Crystal record: Co2Ru3Al5 (Cmmm)

This crystal was modelled from Co2Ni3Al5 (Cmmm; itself made from NiAl by substitution) by replacing Ni by Ru.

Method
The DFT code relaxed the cell in PBEsol, with the DFT code's soft PAW datasets, plane waves to 420 eV, Gaussian smearing of 0.1 eV. A copy was also relaxed with the machine-learned potential PET-OMat-S.

Computing times, on virtual CPUs of a shared Intel Xeon (Granite Rapids) server
Method | k-points | One run
PBEsol | 11×8×8 | 80 s on 2 CPUs
PET-OMat-S | n/a | under 1 s on 1 CPU
One run is the wall time to compute the 10-atom cell from scratch, at fixed geometry with those k-points, plus any analysis of its bands, orbitals and charges, which differs between methods.

The density of states is a broadened average over interpolated bands, and can be 20% or more from the value at the Fermi level itself. The properties listed below are for a state with no moment on Co.

Structure
data_Co2Ru3Al5
_symmetry_space_group_name_H-M 'Cmmm'
_symmetry_Int_Tables_number 65
_cell_length_a 4.131
_cell_length_b 20.611
_cell_length_c 2.935
_cell_angle_alpha 90
_cell_angle_beta 90
_cell_angle_gamma 90
loop_
_atom_site_label
_atom_site_fract_x
_atom_site_fract_y
_atom_site_fract_z
Al1 0 0.5 0.5
Al2 0 0.1029 0.5
Al3 0 0.2971 0.5
Co1 0 0.2027 0
Ru1 0 0.3961 0
Ru2 0 0 0

Properties
Property | PBEsol | PET-OMat-S
Formation energy (eV/atom) | −0.618 | −0.619
Volume per atom (Å³) | 12.49 | 12.85
Bulk modulus (GPa) | n/a | 185
Density of states at E_F (states/eV per atom) | 0.65 | n/a

It has no band gap in PBEsol, and the states at the Fermi level are mainly Ru d and Co d.

Stability
At 0 K, PET-OMat-S finds no imaginary vibration in a supercell of 80 atoms.